Relaxed structures: WMoSiGe3

A uniaxial stress strained WMoSiGe3 along [100]. Positive strain is tensile. Indices refer to the conventional cell of the ordered crystal (Cm). The atoms and the rest of the lattice relaxed, so that the only stress is the imposed one.

WMoSiGe3 (Cm), relaxed in LDA (GPAW):
{"group": "Cm", "cell": {"a": 8.678, "b": 3.253, "c": 6.514, "beta": 112.07}, "sites": [["Ge", "2a", 0.1639, 0.5, 0.8322], ["Ge", "2a", 0.3357, 0, 0.6626], ["Ge", "2a", 0.3364, 0, 0.1734], ["Mo", "2a", 0.0014, 0, 0.4978], ["Si", "2a", 0.1602, 0.5, 0.3291], ["W", "2a", 0.0025, 0, 0.0048]]}

WMoSiGe3 (Cm), relaxed in HSE06 (our DFT code):
{"group": "Cm", "cell": {"a": 8.713, "b": 3.281, "c": 6.568, "beta": 112.17}, "sites": [["Ge", "2a", 0.1634, 0.5, 0.8322], ["Ge", "2a", 0.3364, 0, 0.6626], ["Ge", "2a", 0.3371, 0, 0.1741], ["Mo", "2a", 0.0016, 0, 0.4979], ["Si", "2a", 0.1589, 0.5, 0.3284], ["W", "2a", 0.0026, 0, 0.0048]]}

WMoSiGe3 (Cm), relaxed in HSEsol (our DFT code):
{"group": "Cm", "cell": {"a": 8.659, "b": 3.259, "c": 6.525, "beta": 112.17}, "sites": [["Ge", "2a", 0.1635, 0.5, 0.8321], ["Ge", "2a", 0.3363, 0, 0.6628], ["Ge", "2a", 0.337, 0, 0.1739], ["Mo", "2a", 0.0014, 0, 0.4979], ["Si", "2a", 0.1594, 0.5, 0.3287], ["W", "2a", 0.0024, 0, 0.0045]]}

WMoSiGe3 (Cm), -1% uniaxial strain along [100], relaxed in r2SCAN (our DFT code):
{"group": "Cm", "cell": {"a": 8.65, "b": 3.298, "c": 6.593, "beta": 111.96}, "sites": [["Ge", "2a", 0.1632, 0.5, 0.8261], ["Ge", "2a", 0.1643, 0.5, 0.3374], ["Ge", "2a", 0.3362, 0, 0.1673], ["Mo", "2a", 0.4988, 0.5, 0.5026], ["Si", "2a", 0.3401, 0, 0.6717], ["W", "2a", 0.4974, 0.5, 0.9949]]}

WMoSiGe3 (Cm), -1% uniaxial strain along [100], relaxed in PBEsol (our DFT code):
{"group": "Cm", "cell": {"a": 8.646, "b": 3.281, "c": 6.557, "beta": 111.84}, "sites": [["Ge", "2a", 0.1639, 0.5, 0.8265], ["Ge", "2a", 0.1646, 0.5, 0.3376], ["Ge", "2a", 0.3358, 0, 0.1676], ["Mo", "2a", 0.4988, 0.5, 0.5026], ["Si", "2a", 0.3393, 0, 0.6708], ["W", "2a", 0.4976, 0.5, 0.995]]}

WMoSiGe3 (Cm), -1% uniaxial strain along [100], relaxed in HSE06 (our DFT code):
{"group": "Cm", "cell": {"a": 8.626, "b": 3.287, "c": 6.568, "beta": 111.95}, "sites": [["Ge", "2a", 0.1631, 0.5, 0.8259], ["Ge", "2a", 0.164, 0.5, 0.3374], ["Ge", "2a", 0.3364, 0, 0.1677], ["Mo", "2a", 0.4987, 0.5, 0.5023], ["Si", "2a", 0.3404, 0, 0.6714], ["W", "2a", 0.4975, 0.5, 0.9952]]}

WMoSiGe3 (Cm), -1% uniaxial strain along [100], relaxed in HSEsol (our DFT code):
{"group": "Cm", "cell": {"a": 8.572, "b": 3.265, "c": 6.525, "beta": 111.94}, "sites": [["Ge", "2a", 0.1631, 0.5, 0.8261], ["Ge", "2a", 0.164, 0.5, 0.3372], ["Ge", "2a", 0.3363, 0, 0.1678], ["Mo", "2a", 0.4989, 0.5, 0.5022], ["Si", "2a", 0.34, 0, 0.6711], ["W", "2a", 0.4977, 0.5, 0.9955]]}

WMoSiGe3 (Cm), -0.5% uniaxial strain along [100], relaxed in r2SCAN (our DFT code):
{"group": "Cm", "cell": {"a": 8.693, "b": 3.294, "c": 6.593, "beta": 112.08}, "sites": [["Ge", "2a", 0.1632, 0.5, 0.8261], ["Ge", "2a", 0.1641, 0.5, 0.3374], ["Ge", "2a", 0.3363, 0, 0.1674], ["Mo", "2a", 0.4987, 0.5, 0.5025], ["Si", "2a", 0.3404, 0, 0.6718], ["W", "2a", 0.4974, 0.5, 0.9949]]}

WMoSiGe3 (Cm), -0.5% uniaxial strain along [100], relaxed in PBEsol (our DFT code):
{"group": "Cm", "cell": {"a": 8.689, "b": 3.277, "c": 6.556, "beta": 111.95}, "sites": [["Ge", "2a", 0.1638, 0.5, 0.8265], ["Ge", "2a", 0.1645, 0.5, 0.3376], ["Ge", "2a", 0.3359, 0, 0.1676], ["Mo", "2a", 0.4987, 0.5, 0.5025], ["Si", "2a", 0.3396, 0, 0.6708], ["W", "2a", 0.4975, 0.5, 0.995]]}

WMoSiGe3 (Cm), -0.5% uniaxial strain along [100], relaxed in HSE06 (our DFT code):
{"group": "Cm", "cell": {"a": 8.67, "b": 3.284, "c": 6.568, "beta": 112.06}, "sites": [["Ge", "2a", 0.163, 0.5, 0.8259], ["Ge", "2a", 0.1638, 0.5, 0.3374], ["Ge", "2a", 0.3365, 0, 0.1678], ["Mo", "2a", 0.4986, 0.5, 0.5022], ["Si", "2a", 0.3407, 0, 0.6715], ["W", "2a", 0.4974, 0.5, 0.9952]]}

WMoSiGe3 (Cm), -0.5% uniaxial strain along [100], relaxed in HSEsol (our DFT code):
{"group": "Cm", "cell": {"a": 8.616, "b": 3.262, "c": 6.525, "beta": 112.05}, "sites": [["Ge", "2a", 0.1631, 0.5, 0.8261], ["Ge", "2a", 0.1639, 0.5, 0.3372], ["Ge", "2a", 0.3364, 0, 0.1679], ["Mo", "2a", 0.4987, 0.5, 0.5021], ["Si", "2a", 0.3403, 0, 0.6712], ["W", "2a", 0.4976, 0.5, 0.9955]]}

WMoSiGe3 (Cm), +0.5% uniaxial strain along [100], relaxed in r2SCAN (our DFT code):
{"group": "Cm", "cell": {"a": 8.781, "b": 3.288, "c": 6.593, "beta": 112.29}, "sites": [["Ge", "2a", 0.1635, 0.5, 0.8326], ["Ge", "2a", 0.3362, 0, 0.6626], ["Ge", "2a", 0.3369, 0, 0.1738], ["Mo", "2a", 0.0017, 0, 0.4977], ["Si", "2a", 0.159, 0.5, 0.3281], ["W", "2a", 0.0027, 0, 0.0052]]}

WMoSiGe3 (Cm), +0.5% uniaxial strain along [100], relaxed in PBEsol (our DFT code):
{"group": "Cm", "cell": {"a": 8.777, "b": 3.27, "c": 6.556, "beta": 112.16}, "sites": [["Ge", "2a", 0.1639, 0.5, 0.8323], ["Ge", "2a", 0.3358, 0, 0.6624], ["Ge", "2a", 0.3362, 0, 0.1735], ["Mo", "2a", 0.0016, 0, 0.4977], ["Si", "2a", 0.1598, 0.5, 0.3291], ["W", "2a", 0.0026, 0, 0.0051]]}

WMoSiGe3 (Cm), +0.5% uniaxial strain along [100], relaxed in HSE06 (our DFT code):
{"group": "Cm", "cell": {"a": 8.757, "b": 3.277, "c": 6.569, "beta": 112.28}, "sites": [["Ge", "2a", 0.1633, 0.5, 0.8321], ["Ge", "2a", 0.3366, 0, 0.6626], ["Ge", "2a", 0.3371, 0, 0.1741], ["Mo", "2a", 0.0017, 0, 0.498], ["Si", "2a", 0.1586, 0.5, 0.3283], ["W", "2a", 0.0027, 0, 0.0049]]}

WMoSiGe3 (Cm), +0.5% uniaxial strain along [100], relaxed in HSEsol (our DFT code):
{"group": "Cm", "cell": {"a": 8.702, "b": 3.256, "c": 6.526, "beta": 112.27}, "sites": [["Ge", "2a", 0.1634, 0.5, 0.8321], ["Ge", "2a", 0.3365, 0, 0.6628], ["Ge", "2a", 0.337, 0, 0.1739], ["Mo", "2a", 0.0016, 0, 0.498], ["Si", "2a", 0.159, 0.5, 0.3287], ["W", "2a", 0.0025, 0, 0.0045]]}

WMoSiGe3 (Cm), +1% uniaxial strain along [100], relaxed in r2SCAN (our DFT code):
{"group": "Cm", "cell": {"a": 8.824, "b": 3.284, "c": 6.593, "beta": 112.39}, "sites": [["Ge", "2a", 0.1634, 0.5, 0.8326], ["Ge", "2a", 0.3363, 0, 0.6626], ["Ge", "2a", 0.337, 0, 0.1738], ["Mo", "2a", 0.0018, 0, 0.4978], ["Si", "2a", 0.1587, 0.5, 0.3281], ["W", "2a", 0.0028, 0, 0.0052]]}

WMoSiGe3 (Cm), +1% uniaxial strain along [100], relaxed in PBEsol (our DFT code):
{"group": "Cm", "cell": {"a": 8.82, "b": 3.267, "c": 6.556, "beta": 112.27}, "sites": [["Ge", "2a", 0.1638, 0.5, 0.8322], ["Ge", "2a", 0.336, 0, 0.6624], ["Ge", "2a", 0.3363, 0, 0.1735], ["Mo", "2a", 0.0018, 0, 0.4977], ["Si", "2a", 0.1594, 0.5, 0.329], ["W", "2a", 0.0027, 0, 0.0051]]}

WMoSiGe3 (Cm), +1% uniaxial strain along [100], relaxed in LDA (GPAW):
{"group": "Cm", "cell": {"a": 8.764, "b": 3.246, "c": 6.514, "beta": 112.28}, "sites": [["Ge", "2a", 0.1637, 0.5, 0.8321], ["Ge", "2a", 0.3361, 0, 0.6626], ["Ge", "2a", 0.3365, 0, 0.1735], ["Mo", "2a", 0.0016, 0, 0.4979], ["Si", "2a", 0.1595, 0.5, 0.329], ["W", "2a", 0.0026, 0, 0.0049]]}

WMoSiGe3 (Cm), +1% uniaxial strain along [100], relaxed in HSE06 (our DFT code):
{"group": "Cm", "cell": {"a": 8.8, "b": 3.274, "c": 6.569, "beta": 112.38}, "sites": [["Ge", "2a", 0.1632, 0.5, 0.8321], ["Ge", "2a", 0.3367, 0, 0.6627], ["Ge", "2a", 0.3372, 0, 0.1741], ["Mo", "2a", 0.0019, 0, 0.498], ["Si", "2a", 0.1582, 0.5, 0.3282], ["W", "2a", 0.0028, 0, 0.0049]]}

WMoSiGe3 (Cm), +1% uniaxial strain along [100], relaxed in HSEsol (our DFT code):
{"group": "Cm", "cell": {"a": 8.745, "b": 3.253, "c": 6.526, "beta": 112.38}, "sites": [["Ge", "2a", 0.1633, 0.5, 0.8321], ["Ge", "2a", 0.3367, 0, 0.6629], ["Ge", "2a", 0.3371, 0, 0.1739], ["Mo", "2a", 0.0017, 0, 0.4981], ["Si", "2a", 0.1587, 0.5, 0.3286], ["W", "2a", 0.0026, 0, 0.0045]]}

WMoSiGe3 (Cm), +1% uniaxial strain along [100], other dimensions held, relaxed in r2SCAN (our DFT code):
{"group": "Cm", "cell": {"a": 8.824, "b": 3.291, "c": 6.603, "beta": 112.38}, "sites": [["Ge", "2a", 0.1634, 0.5, 0.8326], ["Ge", "2a", 0.3364, 0, 0.6627], ["Ge", "2a", 0.337, 0, 0.1739], ["Mo", "2a", 0.0018, 0, 0.4977], ["Si", "2a", 0.1586, 0.5, 0.328], ["W", "2a", 0.0028, 0, 0.0052]]}

WMoSiGe3 (Cm), +1% uniaxial strain along [100], other dimensions held, relaxed in PBEsol (our DFT code):
{"group": "Cm", "cell": {"a": 8.82, "b": 3.274, "c": 6.566, "beta": 112.26}, "sites": [["Ge", "2a", 0.1638, 0.5, 0.8323], ["Ge", "2a", 0.336, 0, 0.6624], ["Ge", "2a", 0.3363, 0, 0.1735], ["Mo", "2a", 0.0018, 0, 0.4977], ["Si", "2a", 0.1594, 0.5, 0.3289], ["W", "2a", 0.0027, 0, 0.0051]]}

WMoSiGe3 (Cm), +1% uniaxial strain along [100], other dimensions held, relaxed in HSE06 (our DFT code):
{"group": "Cm", "cell": {"a": 8.8, "b": 3.28, "c": 6.578, "beta": 112.37}, "sites": [["Ge", "2a", 0.1631, 0.5, 0.8321], ["Ge", "2a", 0.3368, 0, 0.6627], ["Ge", "2a", 0.3372, 0, 0.1742], ["Mo", "2a", 0.0019, 0, 0.498], ["Si", "2a", 0.1582, 0.5, 0.3281], ["W", "2a", 0.0028, 0, 0.0049]]}

WMoSiGe3 (Cm), +1% uniaxial strain along [100], other dimensions held, relaxed in HSEsol (our DFT code):
{"group": "Cm", "cell": {"a": 8.745, "b": 3.259, "c": 6.535, "beta": 112.36}, "sites": [["Ge", "2a", 0.1632, 0.5, 0.8321], ["Ge", "2a", 0.3367, 0, 0.6629], ["Ge", "2a", 0.3372, 0, 0.1739], ["Mo", "2a", 0.0017, 0, 0.4981], ["Si", "2a", 0.1587, 0.5, 0.3285], ["W", "2a", 0.0026, 0, 0.0046]]}
